Trigonal RbAu3Si from first principles

The starting structure is a calculated one from the Alexandria database (agm003146535).

How was it computed?
We optimised the atoms and lattice with plane-wave PBEsol in our DFT code, keeping the symmetry. We then ran TASK (VASP) on the result. For comparison we relaxed it with the machine-learned potential SevenNet-0 and r2SCAN (our DFT code).

Computing times, on virtual CPUs of a shared AMD EPYC server
Method | k-points | One run
PBEsol (our DFT code) | 6×6×6 | 17 s on 1 CPU
TASK (VASP) | 6×6×6 | not given
r2SCAN (our DFT code) | 6×6×6 | 20 s on 1 CPU
SevenNet-0 | n/a | under 1 s on 1 CPU
One run is the wall time to compute the 5-atom cell from scratch, at fixed geometry with those k-points, plus any analysis of its bands, orbitals and charges, which differs between methods.

TASK is a meta-GGA for band gaps, whose exchange depends strongly on the kinetic energy density, with LDA correlation.

Where are the atoms?
The crystal is trigonal (R3m). Its primitive cell in extended XYZ format, in Å:
5
Lattice="3.3913 1.958 2.8473 -3.3913 1.958 2.8473 0 -3.916 2.8473" pbc="T T T"
Si 0 0 5.027
Rb 0 0 8.534
Au 1.431 -0.826 3.036
Au 0 1.653 3.036
Au -1.431 -0.826 3.036

What does the calculation predict?
Property | Method and value
Band gap (eV) | PBEsol gives 0.00, TASK gives 0.21, r2SCAN gives 0.16
Formation energy (eV/atom) | PBEsol gives −0.211, SevenNet-0 gives −0.310, r2SCAN gives −0.288
Volume per atom (Å³) | PBEsol gives 22.69, SevenNet-0 gives 24.52, r2SCAN gives 23.43
Bulk modulus (GPa) | r2SCAN gives 66
Shear modulus (GPa) | r2SCAN gives 21
Debye temperature from elasticity (K) | r2SCAN gives 171
Highest TO phonon at Γ (cm⁻¹) | PBEsol gives 291, SevenNet-0 gives 245, r2SCAN gives 302

It has no band gap in PBEsol.

What is known of its stability?
At 0 K, PBEsol finds a vibration that is very soft or unstable, though r2SCAN finds no imaginary vibration at the zone centre.